Trigonal Rb4PtPdF12 from first principles

Rb4PtPdF12 was derived from Cs4PtPdF12 (R-3m; itself made from Cs2PdF6 by substitution) by replacing Cs by Rb.

How was it computed?
Structure relaxed by PBE in the program VASP. Also run on that structure: the hybrid PBE0@PBE (GPAW). Relaxed separately: the machine-learned potential PET-MAD-S 1.6.

Computing times, on virtual CPUs of a shared server
Method | k-points | One run
PBE (VASP) | 4×4×4 | not given
SCAN (VASP) | 4×4×4 | not given
PBE0@PBE (GPAW) | 2×2×2 | 4.7 min on 4 CPUs
PET-MAD-S 1.6 | n/a | under 1 s on 1 CPU
One run is the wall time to compute the 18-atom cell from scratch, at fixed geometry with those k-points, plus any analysis of its bands, orbitals and charges, which differs between methods.

Spin-orbit coupling is left out of the properties listed below, though the crystal holds Pt.

What does the calculation predict?
Property | PBE | PBE0@PBE | PET-MAD-S 1.6
Band gap (eV) | 1.64 | 4.56 | n/a
Formation energy (eV/atom) | −2.154 | n/a | −2.386
Volume per atom (Å³) | 18.92 | n/a | 17.28
Bulk modulus (GPa) | n/a | n/a | 21

In PBE the gap is direct; the valence edge is mainly Pt d and F p; the conduction edge is mainly Pd d and F p.

What is known of its stability?
At 0 K, PET-MAD-S 1.6 finds no imaginary vibration in a supercell of 72 atoms.

Where are the atoms?
The crystal is trigonal (R-3m). Its primitive cell in extended XYZ format, in Å:
18
Lattice="6.2224 0 0 -3.1112 -5.3887 0 0 3.5925 -10.1589" pbc="T T T"
F -1.738 -1.003 -9.039
F 1.738 -1.003 -9.039
F 4.504 0.992 -6.219
F 0 -1.984 -6.219
F 0 2.007 -9.039
F 1.718 0.992 -6.219
F 1.393 -2.788 -3.94
F -1.393 -2.788 -3.94
F 1.373 -0.793 -1.12
F 3.111 -3.803 -1.12
F 3.111 0.187 -3.94
F 4.849 -0.793 -1.12
Pd 0 0 0
Rb 3.111 1.796 -8.9
Rb 3.111 -1.796 -6.36
Rb 0 0 -3.799
Rb 0 -3.592 -1.259
Pt 3.111 1.796 -5.079